Relaxed structures: TiV3O6

Biaxial strain was applied to TiV3O6 in the (0001) plane. Positive strain is tensile. The atoms and the rest of the lattice relaxed, so that the only stress is the imposed one.

TiV3O6 (R3), -0.5% biaxial strain in the (0001) plane, spin-polarized, relaxed in PBEsol:
{"group": "R3", "cell": {"a": 4.864, "c": 14.103}, "sites": [["O", "9b", 0.0028, 0.6814, 0.7492], ["O", "9b", 0.005, 0.321, 0.2499], ["Ti", "3a", 0, 0, 0.3453], ["V", "3a", 0, 0, 0.1588], ["V", "3a", 0, 0, 0.6572], ["V", "3a", 0, 0, 0.8416]]}

TiV3O6 (R3), +0.5% biaxial strain in the (0001) plane, spin-polarized, relaxed in PBEsol:
{"group": "R3", "cell": {"a": 4.913, "c": 13.961}, "sites": [["O", "9b", 0.0024, 0.6819, 0.7491], ["O", "9b", 0.0051, 0.3195, 0.2499], ["Ti", "3a", 0, 0, 0.3463], ["V", "3a", 0, 0, 0.1582], ["V", "3a", 0, 0, 0.6565], ["V", "3a", 0, 0, 0.8421]]}

TiV3O6 (R3), +1% biaxial strain in the (0001) plane, spin-polarized, relaxed in PBEsol:
{"group": "R3", "cell": {"a": 4.937, "c": 13.89}, "sites": [["O", "9b", 0.0021, 0.6822, 0.7491], ["O", "9b", 0.0051, 0.3188, 0.2499], ["Ti", "3a", 0, 0, 0.3467], ["V", "3a", 0, 0, 0.1579], ["V", "3a", 0, 0, 0.6561], ["V", "3a", 0, 0, 0.8424]]}

TiV3O6 (R3), +1% biaxial strain in the (0001) plane, other dimensions held, spin-polarized, relaxed in PBEsol:
{"group": "R3", "cell": {"a": 4.937, "c": 14.032}, "sites": [["O", "9b", 0.0019, 0.6825, 0.749], ["O", "9b", 0.005, 0.3181, 0.25], ["Ti", "3a", 0, 0, 0.3465], ["V", "3a", 0, 0, 0.1581], ["V", "3a", 0, 0, 0.6562], ["V", "3a", 0, 0, 0.8422]]}
